Mn2YBiO6 (R3)

This crystal was derived from Mg2YBiO6 (R3) by replacing Mg by Mn.

Our DFT code relaxed the cell in r2SCAN, with our DFT code's soft PAW datasets, plane waves to 500 eV, Gaussian smearing of 0.02 eV. A copy was also relaxed with the hybrid HISS (our DFT code) and PBEsol (our DFT code).

Computing times, on virtual CPUs of a shared AMD EPYC server
Method | k-points | One run
r2SCAN (our DFT code) | 6×6×6 | 1.7 min on 1 CPU
PBEsol (our DFT code) | 6×6×6 | 71 s on 1 CPU
r2SCAN+rVV10 (our DFT code) | 6×6×6 | 66 s on 1 CPU
HSE06 (VASP) | 3×3×3 | not given
HISS (our DFT code) | 3×3×3 | 85 s on 1 CPU
One run is the wall time to compute the 10-atom cell from scratch, at fixed geometry with those k-points, plus any analysis of its bands, orbitals and charges, which differs between methods. Semilocal runs correct the energies, forces and stresses of HISS (our DFT code) for a coarse k-mesh, and a single run's time leaves them out.

Spin-orbit coupling is left out of the properties listed below, though the crystal holds Bi. The formation energy's elemental references include antiferromagnetic fcc Mn. HISS is a doubly range-separated hybrid on PBE, with exact exchange only at middle range. Bulk Mn2YBiO6 was computed with parallel spins. At its relaxed geometry under PBEsol, the lower of two antiparallel starts ends about 45 meV per magnetic atom higher, and no other order was tried.

The crystal is trigonal (R3). Its primitive cell in POSCAR format:
Mn2YBiO6
1.0
2.7464 1.5857 4.5147
-2.7464 1.5857 4.5147
0 -3.1713 4.5147
O Mn Y Bi
6 2 1 1
Direct
0.4495 0.8852 0.0275
0.8852 0.0275 0.4495
0.0275 0.4495 0.8852
0.5632 0.3705 0.929
0.3705 0.929 0.5632
0.929 0.5632 0.3705
0.7137 0.7137 0.7137
0.215 0.215 0.215
0.9885 0.9885 0.9885
0.4891 0.4891 0.4891

Property | r2SCAN | HISS | PBEsol
Band gap (eV) | 0.00 | 2.36 | 0.00
Formation energy (eV/atom) | −2.324 | n/a | −2.056
Spin moment per atom (μB) | 0.80 | 0.80 | 0.80
Volume per atom (Å³) | 11.80 | 11.86 | 11.56
Bulk modulus (GPa) | n/a | n/a | 144
Harmonic-mean electron mass (m_e) | n/a | 1.074 | n/a

It has no band gap in r2SCAN. PBEsol+DMFT in the program w2dynamics has no result, as it moved more charge than its fixed density allows.

At 0 K, r2SCAN finds no imaginary vibration at the zone centre.